Computed properties of Mo4STe7 (Cm)

The starting structure is that of MoTe2 (P6_3/mmc), with 1/8 of the Te replaced by S in one ordered arrangement.

How was it computed?
We optimised the atoms and lattice with plane-wave rev-vdW-DF2 in VASP, keeping the symmetry.

Computing times, on virtual CPUs of a shared server
Method | k-points | One run
rev-vdW-DF2 (VASP) | 8×5×8 | 3.4 min on 12 CPUs
One run is the wall time to compute the 12-atom cell from scratch, at fixed geometry with those k-points, plus any analysis of its bands, orbitals and charges, which differs between methods.

Spin-orbit coupling is left out of the properties listed below, though the crystal holds Te. The formation energy's elemental references include the S8 molecule. In rev-vdW-DF2, the conduction edge lies off the points of symmetry and was only roughly located, which at times puts the electron mass 10% or more off.

Where are the atoms?
data_Mo4STe7
_symmetry_space_group_name_H-M 'Cm'
_symmetry_Int_Tables_number 8
_cell_length_a 28.596
_cell_length_b 3.486
_cell_length_c 6.031
_cell_angle_alpha 90
_cell_angle_beta 102.08
_cell_angle_gamma 90
loop_
_atom_site_label
_atom_site_fract_x
_atom_site_fract_y
_atom_site_fract_z
S1 0.68 0 0.0113
Mo1 0.6283 0 0.2822
Mo2 0.8746 0 0.2078
Mo3 0.1283 0 0.8051
Mo4 0.3742 0 0.7098
Te1 0.8089 0 0.4756
Te2 0.5602 0 0.8911
Te3 0.9397 0 0.6072
Te4 0.3084 0 0.9785
Te5 0.0641 0 0.3981
Te6 0.1932 0 0.5259
Te7 0.4402 0 0.1074

What does the calculation predict?
Band gap (eV): rev-vdW-DF2 gives 0.54
Formation energy (eV/atom): rev-vdW-DF2 gives −0.335
Volume per atom (Å³): rev-vdW-DF2 gives 24.49
Harmonic-mean electron mass (m_e): rev-vdW-DF2 gives 0.614
Harmonic-mean hole mass (m_e): rev-vdW-DF2 gives 2.95

In rev-vdW-DF2 the gap is indirect; the valence edge is mainly Mo d; the conduction edge is mainly Mo d. In Quantum ESPRESSO, rev-vdW-DF2 gives a harmonic-mean hole mass of 2.32 m_e.